Relaxed structures: Na2HgMnCl6

In Na2HgMnCl6, the spins of the Mn atoms were started parallel, alternating in sign from one plane of Mn to the next, or absent. Indices refer to the conventional cell of the ordered crystal (R3). On the hexagonal axes of the simpler crystal in which Mn and Hg aren't told apart, (0001) is of the type {0001} and (10-10) is of the type {10-10}. The atoms, the lattice and the sizes of the moments relaxed in each state.

Na2HgMnCl6 (R3), spins ferromagnetic, relaxed in r2SCAN (VASP):
{"group": "R3", "cell": {"a": 6.787, "c": 17.952}, "sites": [["Cl", "9b", 0.0002, 0.6271, 0.5596], ["Cl", "9b", 0.0208, 0.3057, 0.3888], ["Hg", "3a", 0, 0, 0.7929], ["Mn", "3a", 0, 0, 0.2973], ["Na", "3a", 0, 0, 0.501], ["Na", "3a", 0, 0, 0.9945]]}

Na2HgMnCl6 (R3), spins ferromagnetic, relaxed in PBEsol (VASP):
{"group": "R3", "cell": {"a": 6.779, "c": 17.698}, "sites": [["Cl", "9b", 0.028, 0.3905, 0.0539], ["Cl", "9b", 0.0489, 0.7127, 0.8922], ["Hg", "3a", 0, 0, 0.7933], ["Mn", "3a", 0, 0, 0.2972], ["Na", "3a", 0, 0, 0.504], ["Na", "3a", 0, 0, 0.9982]]}

Na2HgMnCl6 (R3), spins alternating (0001) planes, relaxed in r2SCAN (VASP):
{"group": "R3", "cell": {"a": 6.786, "c": 17.956}, "sites": [["Cl", "9b", 0.0003, 0.6269, 0.4405], ["Cl", "9b", 0.0489, 0.3608, 0.278], ["Hg", "3a", 0, 0, 0.2067], ["Mn", "3a", 0, 0, 0.7025], ["Na", "3a", 0, 0, 0.0052], ["Na", "3a", 0, 0, 0.4992]]}

Na2HgMnCl6 (R3), spins alternating (0001) planes, relaxed in PBEsol (VASP):
{"group": "R3", "cell": {"a": 6.777, "c": 17.703}, "sites": [["Cl", "9b", 0.0281, 0.3913, 0.0536], ["Cl", "9b", 0.0506, 0.7128, 0.8921], ["Hg", "3a", 0, 0, 0.7938], ["Mn", "3a", 0, 0, 0.2979], ["Na", "3a", 0, 0, 0.5043], ["Na", "3a", 0, 0, 0.998]]}

Na2HgMnCl6 (started in R3), spins alternating (10-10) planes, relaxed in r2SCAN (VASP):
20
Lattice="0.0084 -6.7898 -0.0027 -5.9839 0.0088 3.922 -5.9766 0.0042 -7.833" pbc="T T T"
Cl -7.898 -5.925 -5.874
Na -8.935 -3.381 -5.881
Cl -4.986 -1.104 -5.583
Cl -10.963 -4.276 -4.073
Cl -4.978 -4.779 -4.04
Mn -6.613 -6.779 -3.918
Cl -7.899 -2.12 -3.678
Cl -7.897 -5.518 -2.198
Cl -4.987 -0.888 -2.116
Hg -9.69 -3.38 -1.957
Na -6.073 -3.399 -1.952
Cl -1.914 -5.521 -1.724
Cl -1.921 -2.129 -0.241
Na -8.935 -6.774 -0.005
Hg -3.705 -6.782 -0.003
Cl -7.906 -2.527 0.005
Na -0.097 -0.011 0.005
Cl -4.986 -4.497 0.293
Cl -4.985 -1.382 1.839
Mn -6.621 -3.382 1.961

Na2HgMnCl6 (started in R3), spins alternating (10-10) planes, relaxed in PBEsol (VASP):
20
Lattice="0.0037 -6.7844 0.0026 -5.9085 0.0017 3.9168 -5.8897 0.0062 -7.805" pbc="T T T"
Na -8.768 -3.385 -5.851
Cl -7.805 -5.982 -5.821
Cl -4.949 -1.131 -5.511
Cl -4.948 -4.812 -4.074
Cl -10.849 -4.21 -4.048
Mn -6.524 0.003 -3.893
Cl -7.803 -2.071 -3.625
Cl -7.802 -5.508 -2.237
Cl -4.951 -0.822 -2.105
Hg -9.544 -3.383 -1.932
Na -5.927 -3.387 -1.945
Cl -1.902 -5.467 -1.68
Cl -1.905 -2.12 -0.294
Hg -3.644 -6.78 0.013
Na -0.026 -6.783 0
Cl -7.816 -2.592 0.039
Na -8.78 0.005 0.008
Cl -4.956 -4.526 0.351
Cl -4.959 -1.422 1.785
Mn -6.531 -3.391 1.969

Na2HgMnCl6 (started in R3), spins alternating (10-11) planes, relaxed in r2SCAN (VASP):
20
Lattice="3.2459 -5.9568 0.0071 -7.1524 -0.0397 0.0177 -3.2613 -1.7668 -11.1649" pbc="T T T"
Na -3.338 -1.798 -11.131
Cl -3.913 -4.544 -10.779
Hg -6.349 -3.46 -9.998
Cl -8.429 -1.994 -9.328
Cl -4.731 -1.595 -8.697
Na -3.577 -5.806 -8.366
Cl -6.251 -4.985 -7.852
Mn -2.709 -1.473 -7.243
Cl -2.695 -3.884 -6.614
Cl -7.576 -1.277 -6.031
Na -0.084 -3.893 -5.545
Cl -0.659 -6.639 -5.193
Hg -3.096 -5.555 -4.412
Cl -5.176 -4.089 -3.742
Cl -1.478 -3.69 -3.111
Na -3.569 -1.944 -2.787
Cl -6.243 -1.123 -2.273
Mn 0.545 -3.568 -1.657
Cl 0.559 -5.979 -1.028
Cl -4.322 -3.372 -0.445

Na2HgMnCl6 (started in R3), spins alternating (10-11) planes, relaxed in PBEsol (VASP):
20
Lattice="3.2395 -5.9485 0.0054 -7.0791 -0.0073 -0.0018 -3.2502 -1.7649 -11.1447" pbc="T T T"
Na -3.278 -1.779 -11.134
Cl -3.912 -4.534 -10.818
Hg -6.291 -3.43 -9.996
Cl -8.357 -1.995 -9.267
Cl -4.674 -1.63 -8.665
Na -3.487 -5.755 -8.377
Cl -6.206 -5.003 -7.893
Mn -2.693 -1.463 -7.233
Cl -2.691 -3.822 -6.569
Cl -7.563 -1.213 -6.029
Na -0.033 -3.871 -5.559
Cl -0.667 -6.626 -5.243
Hg -3.046 -5.522 -4.421
Cl -5.113 -4.086 -3.692
Cl -1.429 -3.722 -3.09
Na -3.482 -1.898 -2.807
Cl -6.201 -1.146 -2.323
Mn 0.552 -3.555 -1.658
Cl 0.554 -5.914 -0.994
Cl -4.318 -3.305 -0.454

Na2HgMnCl6 (R3), no spin, relaxed in r2SCAN (VASP):
{"group": "R3", "cell": {"a": 6.708, "c": 17.299}, "sites": [["Cl", "9b", 0.0095, 0.2835, 0.3854], ["Cl", "9b", 0.0608, 0.7009, 0.8952], ["Hg", "3a", 0, 0, 0.7868], ["Mn", "3a", 0, 0, 0.3031], ["Na", "3a", 0, 0, 0.5087], ["Na", "3a", 0, 0, 0.9904]]}

Na2HgMnCl6 (R3), no spin, relaxed in PBEsol (VASP):
{"group": "R3", "cell": {"a": 6.753, "c": 17.004}, "sites": [["Cl", "9b", 0.0053, 0.2725, 0.3849], ["Cl", "9b", 0.0712, 0.7024, 0.8956], ["Hg", "3a", 0, 0, 0.7815], ["Mn", "3a", 0, 0, 0.3036], ["Na", "3a", 0, 0, 0.5145], ["Na", "3a", 0, 0, 0.9899]]}
